Relaxed structures: Si2H4O2SSe

Hydrostatic pressure was applied to Si2H4O2SSe. The atoms and the lattice relaxed at each pressure.

Si2H4O2SSe (Pc), unstable to distortion according to a learned potential, relaxed in rVV10 (our DFT code):
{"group": "Pc", "cell": {"a": 5.815, "b": 6.051, "c": 8.791, "beta": 107.87}, "sites": [["H", "2a", 0.0536, 0.4241, 0.9833], ["H", "2a", 0.3392, 0.146, 0.5067], ["H", "2a", 0.4814, 0.159, 0.2085], ["H", "2a", 0.8515, 0.3673, 0.2269], ["O", "2a", 0.0891, 0.0052, 0.1799], ["O", "2a", 0.7803, 0.2351, 0.4728], ["S", "2a", 0.862, 0.1641, 0.6624], ["Se", "2a", 0.4768, 0.3452, 0.861], ["Si", "2a", 0.3742, 0.0619, 0.6712], ["Si", "2a", 0.8345, 0.4673, 0.3765]]}

Si2H4O2SSe (Pc), unstable to distortion according to a learned potential, relaxed in r2SCAN+D3(BJ) (our DFT code):
{"group": "Pc", "cell": {"a": 5.613, "b": 6.153, "c": 8.511, "beta": 106.88}, "sites": [["H", "2a", 0.0532, 0.4034, 0.9916], ["H", "2a", 0.3371, 0.1338, 0.495], ["H", "2a", 0.4794, 0.1489, 0.2165], ["H", "2a", 0.8807, 0.3716, 0.2342], ["O", "2a", 0.0782, 0.012, 0.6759], ["O", "2a", 0.7817, 0.2621, 0.4798], ["S", "2a", 0.8528, 0.1759, 0.6646], ["Se", "2a", 0.4624, 0.3541, 0.8476], ["Si", "2a", 0.3755, 0.0669, 0.6671], ["Si", "2a", 0.8417, 0.4847, 0.3769]]}

Si2H4O2SSe (Pc), at 1 GPa, relaxed in HSE06+D3 (VASP):
{"group": "Pc", "cell": {"a": 5.545, "b": 6.083, "c": 8.388, "beta": 106.25}, "sites": [["H", "2a", 0.051, 0.3868, 0.9936], ["H", "2a", 0.3372, 0.1276, 0.4911], ["H", "2a", 0.4786, 0.1534, 0.2189], ["H", "2a", 0.8939, 0.3753, 0.2369], ["O", "2a", 0.0724, 0.0112, 0.6743], ["O", "2a", 0.7863, 0.2702, 0.4836], ["S", "2a", 0.8481, 0.1747, 0.6645], ["Se", "2a", 0.4559, 0.356, 0.8439], ["Si", "2a", 0.374, 0.0634, 0.6655], ["Si", "2a", 0.8452, 0.4948, 0.3768]]}

Si2H4O2SSe (Pc), at 1 GPa, relaxed in rVV10 (our DFT code):
{"group": "Pc", "cell": {"a": 5.72, "b": 5.949, "c": 8.484, "beta": 107.14}, "sites": [["H", "2a", 0.059, 0.4164, 0.9904], ["H", "2a", 0.3333, 0.1346, 0.499], ["H", "2a", 0.4758, 0.1749, 0.2089], ["H", "2a", 0.8658, 0.37, 0.2238], ["O", "2a", 0.0841, 0.0148, 0.183], ["O", "2a", 0.7836, 0.2359, 0.4732], ["S", "2a", 0.8553, 0.1567, 0.6661], ["Se", "2a", 0.4707, 0.3475, 0.859], ["Si", "2a", 0.3735, 0.0514, 0.6699], ["Si", "2a", 0.8414, 0.4754, 0.3758]]}

Si2H4O2SSe (Pc), at 1 GPa, relaxed in r2SCAN+D3(BJ) (our DFT code):
{"group": "Pc", "cell": {"a": 5.564, "b": 5.987, "c": 8.292, "beta": 106.33}, "sites": [["H", "2a", 0.0564, 0.3971, 0.9956], ["H", "2a", 0.3326, 0.1281, 0.4913], ["H", "2a", 0.4747, 0.1663, 0.2154], ["H", "2a", 0.8876, 0.3727, 0.23], ["O", "2a", 0.0756, 0.0003, 0.6795], ["O", "2a", 0.7863, 0.2583, 0.4791], ["S", "2a", 0.8481, 0.1674, 0.6663], ["Se", "2a", 0.4605, 0.3532, 0.8498], ["Si", "2a", 0.3746, 0.0568, 0.6672], ["Si", "2a", 0.8461, 0.4912, 0.3749]]}

Si2H4O2SSe (Pc), at 2 GPa, relaxed in HSE06+D3 (VASP):
{"group": "Pc", "cell": {"a": 5.492, "b": 5.976, "c": 8.226, "beta": 106.03}, "sites": [["H", "2a", 0.0542, 0.3845, 0.9978], ["H", "2a", 0.3339, 0.1246, 0.4879], ["H", "2a", 0.4764, 0.1661, 0.2174], ["H", "2a", 0.8966, 0.377, 0.2335], ["O", "2a", 0.071, 0.002, 0.6765], ["O", "2a", 0.7882, 0.2667, 0.4831], ["S", "2a", 0.8457, 0.1685, 0.6662], ["Se", "2a", 0.4537, 0.355, 0.8453], ["Si", "2a", 0.3751, 0.056, 0.6652], ["Si", "2a", 0.8478, 0.4981, 0.3763]]}

Si2H4O2SSe (Pc), at 2 GPa, relaxed in rVV10 (our DFT code):
{"group": "Pc", "cell": {"a": 5.65, "b": 5.883, "c": 8.292, "beta": 106.66}, "sites": [["H", "2a", 0.061, 0.4098, 0.9959], ["H", "2a", 0.3303, 0.1279, 0.4938], ["H", "2a", 0.4731, 0.1839, 0.2099], ["H", "2a", 0.8769, 0.3735, 0.2225], ["O", "2a", 0.0806, 0.0207, 0.1843], ["O", "2a", 0.7856, 0.2373, 0.4735], ["S", "2a", 0.8508, 0.1525, 0.6681], ["Se", "2a", 0.4651, 0.35, 0.8569], ["Si", "2a", 0.3736, 0.0455, 0.6688], ["Si", "2a", 0.8456, 0.482, 0.3754]]}

Si2H4O2SSe (Pc), at 2 GPa, relaxed in r2SCAN+D3(BJ) (our DFT code):
{"group": "Pc", "cell": {"a": 5.515, "b": 5.896, "c": 8.159, "beta": 106.31}, "sites": [["H", "2a", 0.0597, 0.395, 0.9996], ["H", "2a", 0.3294, 0.1256, 0.4883], ["H", "2a", 0.4725, 0.177, 0.2139], ["H", "2a", 0.8904, 0.3745, 0.2277], ["O", "2a", 0.0741, 0.0079, 0.181], ["O", "2a", 0.788, 0.2551, 0.4786], ["S", "2a", 0.846, 0.1619, 0.6677], ["Se", "2a", 0.4586, 0.3526, 0.8508], ["Si", "2a", 0.3753, 0.0507, 0.6665], ["Si", "2a", 0.8486, 0.4942, 0.3749]]}

Si2H4O2SSe (Pc), at 3 GPa, relaxed in HSE06+D3 (VASP):
{"group": "Pc", "cell": {"a": 5.444, "b": 5.897, "c": 8.118, "beta": 106.07}, "sites": [["H", "2a", 0.058, 0.3846, 0.0016], ["H", "2a", 0.3306, 0.122, 0.4856], ["H", "2a", 0.4753, 0.1765, 0.2158], ["H", "2a", 0.8982, 0.3788, 0.2312], ["O", "2a", 0.0695, 0.0061, 0.1773], ["O", "2a", 0.7886, 0.2633, 0.4823], ["S", "2a", 0.844, 0.1632, 0.667], ["Se", "2a", 0.4525, 0.3529, 0.8471], ["Si", "2a", 0.3763, 0.0498, 0.6649], ["Si", "2a", 0.8496, 0.4998, 0.8763]]}

Si2H4O2SSe (Pc), at 3 GPa, relaxed in rVV10 (our DFT code):
{"group": "Pc", "cell": {"a": 5.602, "b": 5.83, "c": 8.172, "beta": 106.7}, "sites": [["H", "2a", 0.0642, 0.4083, 0.9998], ["H", "2a", 0.3274, 0.1252, 0.4909], ["H", "2a", 0.4715, 0.1917, 0.2089], ["H", "2a", 0.88, 0.376, 0.2208], ["O", "2a", 0.0789, 0.0264, 0.1852], ["O", "2a", 0.7866, 0.2359, 0.4733], ["S", "2a", 0.8489, 0.1487, 0.6696], ["Se", "2a", 0.4629, 0.3501, 0.8569], ["Si", "2a", 0.3745, 0.0408, 0.6682], ["Si", "2a", 0.8477, 0.4849, 0.3756]]}

Si2H4O2SSe (Pc), at 3 GPa, relaxed in r2SCAN+D3(BJ) (our DFT code):
{"group": "Pc", "cell": {"a": 5.473, "b": 5.825, "c": 8.067, "beta": 106.33}, "sites": [["H", "2a", 0.063, 0.3953, 0.0022], ["H", "2a", 0.3263, 0.124, 0.487], ["H", "2a", 0.4715, 0.1862, 0.2127], ["H", "2a", 0.8906, 0.3765, 0.2248], ["O", "2a", 0.0732, 0.0153, 0.1821], ["O", "2a", 0.789, 0.2513, 0.4778], ["S", "2a", 0.845, 0.1572, 0.6686], ["Se", "2a", 0.4576, 0.3512, 0.8525], ["Si", "2a", 0.3766, 0.0453, 0.6668], ["Si", "2a", 0.8498, 0.4956, 0.3747]]}
